Triclinic Mo3WS12 from first principles

This crystal was built from WO3 (P21/c) by replacing 75% of the W by Mo in an ordered pattern, then replacing O by S.

How was it computed?
Structure relaxed by r2SCAN in our DFT code. Relaxed separately: the hybrid HSE06 (our DFT code).

Computing times, on virtual CPUs of a shared AMD EPYC server
Method | k-points | One run
r2SCAN (our DFT code) | 5×5×3 | 1.9 min on 2 CPUs
r2SCAN (our DFT code, second run) | 5×5×3 | 1.8 min on 1 CPU
HLE17 (VASP) | 5×5×3 | not given
RS-DDH+SOC (our DFT code) | 3×3×2 | 3.4 min on 6 CPUs
HSE06 (our DFT code) | 5×5×3 | 1.7 min on 6 CPUs
One run is the wall time to compute the 16-atom cell from scratch, at fixed geometry with those k-points, plus any analysis of its bands, orbitals and charges, which differs between methods. One run of RS-DDH+SOC (our DFT code) leaves out the run for its permittivity.

An atom moved by 0.9 Å as the cell relaxed, so its bonds may not be those that it was built with. The cell's proportions changed by 41% as it relaxed. The relaxed crystal lies within 0.1 Å of the higher symmetry P4. In a test of crystals so near a higher symmetry, about one in twenty had stopped over 1 meV per atom short of its minimum. Spin-orbit coupling is left out of the properties listed below, though the crystal holds W. The formation energy's elemental references include the S8 molecule.

Where are the atoms?
The crystal is triclinic (P1). Its primitive cell in extended XYZ format, in Å:
16
Lattice="5.7895 0 0.0744 0 5.7903 -0.0005 -0.1386 -0.0033 12.091" pbc="T T T"
S 5.039 5.14 9.139
S 5.093 5.119 3.086
S 0.552 2.254 9.078
S 0.627 2.223 3.03
S 1.449 4.332 0.275
S 4.203 1.456 11.884
S 4.271 1.437 5.841
S 1.378 4.351 6.318
S 2.199 0.653 3.049
S 2.134 0.652 9.102
S 3.522 3.547 3.068
S 3.437 3.557 9.114
W 1.352 4.349 8.428
Mo 4.299 1.438 3.747
Mo 4.23 1.454 9.79
Mo 1.421 4.333 2.372

What is known of its stability?
At 0 K, r2SCAN finds no imaginary vibration at the zone centre, though PBEsol in our DFT code finds a vibration that is very soft or unstable.

What does the calculation predict?
Method | Band gap (eV) | Formation energy (eV/atom) | Volume per atom (Å³) | Harmonic-mean electron mass (m_e)
r2SCAN | 1.16 | −0.468 | 25.34 | 0.829
HSE06 | 1.89 | −0.390 | 27.13 | 0.954

In r2SCAN the conduction edge is mainly S p and Mo d. Local-orbital LDA in the program SIESTA has no result, as its relaxation didn't settle in 14 steps. The machine-learned potential PET-MAD-S 1.6 has no result, as it relaxes the crystal to another structure.